Relaxed structures: Mo4S5Se3

In Mo4S5Se3, a fraction x of the Se atoms was replaced by Te. Every composition used one cell of 12 atoms with 3 of these sites, and the atoms and the lattice relaxed.

Mo4S5Se3 (Pm), relaxed in PBE+D3(BJ) (GPAW):
{"group": "Pm", "cell": {"a": 5.531, "b": 3.195, "c": 12.332, "beta": 90.01}, "sites": [["Mo", "1a", 0.3306, 0, 0.2436], ["Mo", "1a", 0.6664, 0, 0.7588], ["Mo", "1b", 0.1668, 0.5, 0.7592], ["Mo", "1b", 0.8362, 0.5, 0.2434], ["S", "1a", 0.3336, 0, 0.8837], ["S", "1a", 0.6663, 0, 0.1193], ["S", "1b", 0.1668, 0.5, 0.3694], ["S", "1b", 0.1672, 0.5, 0.1171], ["S", "1b", 0.833, 0.5, 0.8836], ["Se", "1a", 0.3323, 0, 0.6197], ["Se", "1a", 0.6668, 0, 0.3822], ["Se", "1b", 0.834, 0.5, 0.62]]}
